Tetragonal La2PdMgSb2O2 from first principles

La2PdMgSb2O2 was built from La2PdZnAs2O2 (P-4m2) by replacing As by Sb, then replacing Zn by Mg.

How was it computed?
We optimised the atoms and lattice with plane-wave r2SCAN in VASP, keeping the symmetry. We then ran the hybrid HSE06 (VASP) on the result. For comparison we relaxed it with PBEsol (VASP) and the machine-learned potential MACE-MPA-0.

Computing times, on virtual CPUs of a shared Intel Xeon server
Method | k-points | One run
r2SCAN (VASP) | 9×9×4 | not given
PBEsol (VASP) | 9×9×4 | not given
MS-PBEl (VASP) | 9×9×4 | not given
HSE06 (VASP) | 8×8×4 | not given
MACE-MPA-0 | n/a | under 1 s on 1 CPU
PBEsol+DMFT (w2dynamics) | 8×8×4 | 8.7 min on 8 CPUs
One run is the wall time to compute the 8-atom cell from scratch, at fixed geometry with those k-points, plus any analysis of its bands, orbitals and charges, which differs between methods. HSE06 (VASP) takes its exact exchange from every second k-point along each axis. DMFT's k-points and times are for primitive cells, which can have fewer atoms, and one run covers its bands and all the iterations of its loop.

HSE06 tends to make a metal's bands too wide and its moments too large, so a GGA is often nearer to measurement. The density of states is a broadened average over interpolated bands, and can be 20% or more from the value at the Fermi level itself.

What does the calculation predict?
Formation energy (eV/atom): r2SCAN gives −2.074, PBEsol gives −1.908, MACE-MPA-0 gives −1.953
Volume per atom (Å³): r2SCAN gives 21.83, PBEsol gives 21.09, MACE-MPA-0 gives 21.36
Bulk modulus (GPa): MACE-MPA-0 gives 77
Density of states at E_F (states/eV per atom): r2SCAN gives 0.30, HSE06 gives 0.19, PBEsol gives 0.33

It has no band gap in r2SCAN, and the states at the Fermi level are mainly Pd d and Sb p. It has none in HSE06 either. Dynamical mean-field theory (PBEsol+DMFT in w2dynamics; U = 5.2 eV and J = 0.7 eV on Pd d; a static U of 8 eV on O p and 2 eV on Sb p; no 4f states) describes the paramagnet at 600 K. Such results depend on U and J, and some true Mott insulators stay metals. The paramagnet is a Fermi liquid. It has a mass enhancement of 1.0 and no large unscreened d moment.

What is known of its stability?
At 0 K, MACE-MPA-0 finds no imaginary vibration in a supercell of 32 atoms.

Where are the atoms?
The crystal is tetragonal (P-4m2). Its primitive cell in extended XYZ format, in Å:
8
Lattice="4.1407 0 0 0 4.1407 0 0 0 10.1855" pbc="T T T"
O 2.07 2.07 5.093
O 0 0 5.093
Mg 2.07 2.07 0
Sb 0 2.07 8.322
Sb 2.07 0 1.864
Pd 0 0 0
La 0 2.07 3.904
La 2.07 0 6.282